Relaxed structures: SiGeO4

One point defect at a time was put into SiGeO4: O vacancy (next to 2 Ge); Si vacancy. The perfect cell has 24 atoms. Its lattice was held, and the atoms relaxed.

A neutral O vacancy (next to 2 Ge) in SiGeO4 (P-4m2), 24-atom cell, relaxed in rev-vdW-DF2 (VASP) (doubtful):
23
Lattice="0 5.8785 0 -5.8785 0 0 2.9392 2.9392 7.8025" pbc="T T T"
O -2.934 1.487 0.943
O -0.005 1.487 0.943
O -2.934 4.391 0.943
O -0.005 4.391 0.943
O -4.409 2.939 3.124
O -4.409 5.878 3.101
O -1.47 2.939 3.213
O -1.47 5.878 3.182
Si 1.47 1.469 3.901
Si 1.47 4.409 3.901
Si -1.47 4.416 3.986
Si -1.47 7.341 3.986
O -2.967 4.428 4.745
O 0.028 4.428 4.745
O -2.967 7.329 4.745
O 0.028 7.329 4.745
O -1.47 2.939 6.774
O 1.47 2.939 6.787
O -1.47 5.878 6.78
Ge 0.12 5.878 7.681
Ge 2.819 5.878 7.681
Ge -2.931 2.939 7.788
Ge -0.008 2.939 7.788

A neutral Si vacancy in SiGeO4 (P-4m2), 24-atom cell, spin-polarized, relaxed in rev-vdW-DF2 (VASP):
{"group": "I-4m2", "cell": {"a": 5.878, "c": 15.605}, "sites": [["Ge", "8g", 0.2499, 0.2499, 0], ["O", "8i", 0, 0.2485, 0.9363], ["O", "8i", 0, 0.2489, 0.2125], ["O", "8i", 0, 0.2493, 0.436], ["O", "8i", 0, 0.262, 0.6923], ["Si", "2d", 0, 0.5, 0.75], ["Si", "4e", 0, 0, 0.2666]]}
